Orthorhombic La2Au3Si from first principles

This crystal was derived from Sr2Au3Si (Pmm2) by replacing Sr by La.

Our DFT code relaxed the cell in r2SCAN, with our DFT code's soft PAW datasets, plane waves to 500 eV, Gaussian smearing of 0.1 eV. A copy was also relaxed with the hybrid HSE06 (our DFT code).

Computing times, on virtual CPUs of a shared AMD EPYC server
Method | k-points | One run
r2SCAN (our DFT code) | 9×8×5 | 87 s on 1 CPU
LAK (VASP) | 9×8×5 | not given
rMS-RPBEl (VASP) | 9×8×5 | not given
HSE06 (our DFT code) | 7×7×4 | 2.4 min on 4 CPUs
One run is the wall time to compute the 6-atom cell from scratch, at fixed geometry with those k-points, plus any analysis of its bands, orbitals and charges, which differs between methods.

The plasma energy is the unscreened one, from the bands' slopes on the Fermi surface, which was sampled on a fine grid of its own, and not on the k-mesh. It is not the plasmon's energy, which is shifted by transitions between bands. Among metals that have been measured, Drude fits to optical data mostly come within 10% of such values for simple and noble metals. They are up to about 40% lower for transition metals and their compounds, and lower still for strongly correlated ones. The mean over directions is a root mean square. Spin-orbit coupling can matter with Au: in tests on metals with 5d elements, it lowered the plasma energy by 5% typically and 17% at most. The product ρλ of resistivity and mean free path follows from the Fermi surface alone, which was sampled on a fine grid of its own, and not on the k-mesh. It assumes one mean free path λ for all electrons, and gives neither ρ nor λ by itself. The smaller it is, the less resistivity a thin film's or wire's surfaces add. As a guide to real films it is rough: among metals that have been measured, fits to resistivity against thickness match it for some, and are larger for most, at times tenfold. The mean over directions is a harmonic one. Spin-orbit coupling can matter with Au: in tests on W and Pt, it raised ρλ by 10 to 25%. HSE06 tends to make a metal's bands too wide and its moments too large, so a GGA is often nearer to measurement.

data_La2Au3Si
_symmetry_space_group_name_H-M 'Pmm2'
_symmetry_Int_Tables_number 25
_cell_length_a 4.02
_cell_length_b 4.432
_cell_length_c 8.073
_cell_angle_alpha 90
_cell_angle_beta 90
_cell_angle_gamma 90
loop_
_atom_site_label
_atom_site_fract_x
_atom_site_fract_y
_atom_site_fract_z
Si1 0.5 0.5 0.8178
La1 0 0 0.989
La2 0 0.5 0.4995
Au1 0.5 0 0.3351
Au2 0.5 0 0.6778
Au3 0.5 0.5 0.1312

Method | Formation energy (eV/atom) | Volume per atom (Å³) | Drude plasma energy (mean over directions), in eV | Resistivity times mean free path, ρλ (mean over directions), in 10⁻¹⁶ Ω m²
r2SCAN | −0.889 | 23.98 | 3.46 | 19.0
HSE06 | −0.847 | 23.81 | n/a | n/a

It has no band gap in r2SCAN. It has none in HSE06 either. PBEsol in the program GPAW has no result, as it didn't converge within the allowed steps.

At 0 K, PBEsol in our DFT code finds an imaginary vibration in a supercell of 108 atoms, which may only come from too few k-points.